Orthorhombic Mg2Cd3ZnSe6 from first principles

Mg2Cd3ZnSe6 was modelled from Mg2Cd3ZnTe6 (C222; itself made from MgCdTe2 by substitution) by replacing Te by Se.

Method
The geometry is from r2SCAN (our DFT code, 500 eV cutoff) under symmetry constraints. Single-point runs followed with the hybrid HSE06 (our DFT code).

Computing times, on virtual CPUs of a shared AMD EPYC server
Method | k-points | One run
r2SCAN (our DFT code) | 4×4×4 | 2.4 min on 1 CPU
MGGAC (VASP) | 4×4×4 | not given
GLLB-SC (GPAW) | 4×4×4 | not given
HSE06 (our DFT code) | 3×3×2 | 94 s on 2 CPUs
DD-RSH-CAM (VASP) | 3×3×2 | not given
One run is the wall time to compute the 12-atom cell from scratch, at fixed geometry with those k-points, plus any analysis of its bands, orbitals and charges, which differs between methods. One run of DD-RSH-CAM (VASP) leaves out the run for its permittivity.

For the thermal conductivity, force constants were fitted to randomly displaced supercells, with k-meshes of their own, for the phonons' Boltzmann equation with three-phonon, four-phonon and isotope scattering. The crystal is perfect, ordered and at its 0 K volume, and conduction and scattering by electrons are left out. With r2SCAN or PBEsol, half of about 90 measured crystals came within a fifth and nine in ten within a factor of 2, not counting the softest and most anharmonic, for which no value is given. A random alloy can conduct several times less than an ordered one, and tens of times less if its masses differ widely. A learned potential lacks long-range dipole forces, and is typically 10 to 25% from DFT.

Structure
{"space_group": "C222 (No. 21)", "abc_angstrom": [5.994, 17.986, 5.986], "angles": [90, 90, 90], "sites": [["Mg", "4h", 0, 0.3345, 0.5], ["Zn", "2d", 0, 0, 0.5], ["Cd", "4g", 0, 0.1644, 0], ["Cd", "2b", 0, 0.5, 0], ["Se", "4k", 0.25, 0.25, 0.259], ["Se", "8l", 0.2429, 0.0802, 0.7313]]}

Properties
Band gap (eV): r2SCAN gives 1.81, HSE06 gives 2.24
Formation energy (eV/atom): r2SCAN gives −1.004
Volume per atom (Å³): r2SCAN gives 26.89
Mean lattice thermal conductivity at 300 K (W/(m K)): r2SCAN gives 5.91

In r2SCAN the gap is direct; the valence edge is mainly Se p; the conduction edge is mainly Cd s and Se s. LDA in the program GPAW disagrees on the band gap, giving 1.02 eV. Local-orbital LDA in the program CP2K disagrees on the band gap, giving 1.07 eV.

Stability
At 0 K, r2SCAN finds no imaginary vibration at the zone centre.